Crystal record: Mn2AlO4 (Imma)

The starting structure is Materials Project mp-1402814.

We optimised the atoms and lattice with plane-wave PBE, keeping the symmetry. For comparison we relaxed it with the machine-learned potential CHGNet 0.3.0.

Computing times, on virtual CPUs of a shared Intel Xeon (Granite Rapids) server
Method | k-points | One run
PBE | 7×7×7 | 3.8 min on 2 CPUs
CHGNet 0.3.0 | n/a | under 1 s on 1 CPU
One run is the wall time to compute the 14-atom cell from scratch, at fixed geometry with those k-points, plus any analysis of its bands, orbitals and charges, which differs between methods.

To within 0.02 Å, the relaxed crystal has the higher symmetry I41/amd. A machine-learned potential finds that this structure, once disturbed, distorts and gains at least 9 meV per atom. In a test of crystals so near a higher symmetry, about one in twenty had stopped over 1 meV per atom short of its minimum. PBE often misses the gap of magnetic compounds like this one. The formation energy's elemental references include antiferromagnetic fcc Mn. The density of states is a broadened average over interpolated bands, and can be 20% or more from the value at the Fermi level itself. Bulk Mn2AlO4 was computed with one antiparallel order, which can lower its symmetry. At its relaxed geometry under PBE, the parallel order ends about 105 meV per magnetic atom higher, and no other order was tried.

data_Mn2AlO4
_symmetry_space_group_name_H-M 'Imma'
_symmetry_Int_Tables_number 74
_cell_length_a 6.07
_cell_length_b 6.072
_cell_length_c 8.059
_cell_angle_alpha 90
_cell_angle_beta 90
_cell_angle_gamma 90
loop_
_atom_site_label
_atom_site_fract_x
_atom_site_fract_y
_atom_site_fract_z
O1 0.2464 0.25 0.5023
O2 0 0.0036 0.2475
Al1 0 0.25 0.3749
Mn1 0 0 0
Mn2 0.25 0.25 0.75

At 0 K, PBE finds it unstable against strain.

Method | Formation energy (eV/atom) | Volume per atom (Å³) | Density of states within 0.4 eV of E_F (states/eV per atom) | Highest phonon at Γ (cm⁻¹)
PBE | −1.976 | 10.61 | 0.36 | 675
CHGNet 0.3.0 | n/a | 10.96 | n/a | 542

It has no band gap in PBE, and the states at the Fermi level are mainly Mn d and O p.